Relaxed structures: La2PdSi3

One point defect at a time was put into La2PdSi3: Pd vacancy; Si-on-Pd antisite; La vacancy (next to 4 Pd and 8 Si). The perfect cell has 24 atoms. Its lattice was held, and the atoms relaxed.

A neutral Pd vacancy in La2PdSi3 (Fmmm), 24-atom cell, relaxed in r2SCAN:
23
Lattice="-8.333 0 0 0 -4.414 -7.1975 0 -4.414 7.1975" pbc="T T T"
Si -6.265 -4.414 -5.989
Si -2.068 -4.414 -5.989
Pd -4.167 -4.414 -4.787
Si 0 -4.414 -4.788
Si -4.167 -4.414 -2.385
Pd 0 -4.414 -2.392
Si -6.242 -4.414 -1.205
Si -2.091 -4.414 -1.205
La 0 -6.658 0.007
La -4.167 -6.608 -0.027
La -4.167 -2.22 -0.027
La 0 -2.17 0.007
Si -6.234 -4.414 1.172
Si -2.099 -4.414 1.172
Si -4.167 -4.414 2.345
Pd 0 -4.414 2.391
La -6.235 -6.581 3.608
La -2.098 -6.581 3.608
La -6.235 -2.247 3.608
La -2.098 -2.247 3.608
Si 0 -4.414 4.832
Si -6.267 -4.414 6.02
Si -2.066 -4.414 6.02

A neutral Pd vacancy in La2PdSi3 (Fmmm), 24-atom cell, relaxed in PBEsol:
23
Lattice="-8.2727 0 0 0 -4.3217 -7.149 0 -4.3217 7.149" pbc="T T T"
Si -6.217 -4.322 -5.957
Si -2.055 -4.322 -5.957
Pd -4.136 -4.322 -4.755
Si 0 -4.322 -4.761
Si -4.136 -4.322 -2.367
Pd 0 -4.322 -2.377
Si -6.198 -4.322 -1.194
Si -2.075 -4.322 -1.194
La -4.136 -6.471 -0.027
La 0 -6.514 0.008
La -4.136 -2.173 -0.027
La 0 -2.129 0.008
Si -6.187 -4.322 1.173
Si -2.086 -4.322 1.173
Si -4.136 -4.322 2.359
Pd 0 -4.322 2.376
La -6.188 -6.448 3.583
La -2.085 -6.448 3.583
La -6.188 -2.195 3.583
La -2.085 -2.195 3.583
Si 0 -4.322 4.799
Si -6.202 -4.322 5.963
Si -2.071 -4.322 5.963

A neutral Si-on-Pd antisite in La2PdSi3 (Fmmm), 24-atom cell, relaxed in r2SCAN:
24
Lattice="-8.333 0 0 0 -4.414 -7.1975 0 -4.414 7.1975" pbc="T T T"
Si -6.241 -4.414 -5.993
Si -2.092 -4.414 -5.993
Pd -4.167 -4.414 -4.778
Si 0 -4.414 -4.816
Si -4.167 -4.414 -2.371
Pd 0 -4.414 -2.406
Si -6.242 -4.414 -1.195
Si -2.091 -4.414 -1.195
La 0 -6.66 -0.016
La -4.167 -6.594 -0.027
La -4.167 -2.234 -0.027
La 0 -2.168 -0.016
Si -6.251 -4.414 1.196
Si -2.082 -4.414 1.196
Si -4.167 -4.414 2.365
Pd 0 -4.414 2.366
La -6.213 -6.598 3.619
La -2.12 -6.598 3.619
La -6.213 -2.23 3.619
La -2.12 -2.23 3.619
Si -4.167 -4.414 4.838
Si 0 -4.414 4.774
Si -6.287 -4.414 6.009
Si -2.046 -4.414 6.009

A neutral Si-on-Pd antisite in La2PdSi3 (Fmmm), 24-atom cell, relaxed in PBEsol:
24
Lattice="-8.2727 0 0 0 -4.3217 -7.149 0 -4.3217 7.149" pbc="T T T"
Si -6.194 -4.322 -5.95
Si -2.079 -4.322 -5.95
Si 0 -4.322 -4.781
Pd -4.136 -4.322 -4.747
Si -4.136 -4.322 -2.358
Pd 0 -4.322 -2.388
Si -6.199 -4.322 -1.187
Si -2.073 -4.322 -1.187
La -4.136 -6.457 -0.026
La 0 -6.517 -0.014
La -4.136 -2.186 -0.026
La 0 -2.126 -0.014
Si -6.206 -4.322 1.19
Si -2.067 -4.322 1.19
Pd 0 -4.322 2.349
Si -4.136 -4.322 2.356
La -6.171 -6.463 3.595
La -2.101 -6.463 3.595
La -6.171 -2.18 3.595
La -2.101 -2.18 3.595
Si 0 -4.322 4.736
Si -4.136 -4.322 4.794
Si -6.24 -4.322 5.968
Si -2.033 -4.322 5.968

A neutral La vacancy (next to 4 Pd and 8 Si) in La2PdSi3 (Fmmm), 24-atom cell, relaxed in r2SCAN:
{"group": "C222", "cell": {"a": 8.828, "b": 14.395, "c": 8.333}, "sites": [["La", "2b", 0, 0.5, 0], ["La", "2c", 0, 0.5, 0.5], ["La", "2d", 0, 0, 0.5], ["La", "8l", 0.002, 0.2474, 0.7505], ["Pd", "8l", 0.2481, 0.4159, 0.252], ["Si", "8l", 0.2454, 0.415, 0.7523], ["Si", "8l", 0.2481, 0.3324, 0.9977], ["Si", "8l", 0.249, 0.3327, 0.5045]]}

A neutral La vacancy (next to 4 Pd and 8 Si) in La2PdSi3 (Fmmm), 24-atom cell, relaxed in PBEsol:
{"group": "C222", "cell": {"a": 8.643, "b": 14.298, "c": 8.273}, "sites": [["La", "2b", 0, 0.5, 0], ["La", "2c", 0, 0.5, 0.5], ["La", "2d", 0, 0, 0.5], ["La", "8l", 0.0013, 0.2486, 0.7497], ["Pd", "8l", 0.2496, 0.4161, 0.2513], ["Si", "8l", 0.2466, 0.4155, 0.7521], ["Si", "8l", 0.2489, 0.3326, 0.9982], ["Si", "8l", 0.2491, 0.3329, 0.5039]]}
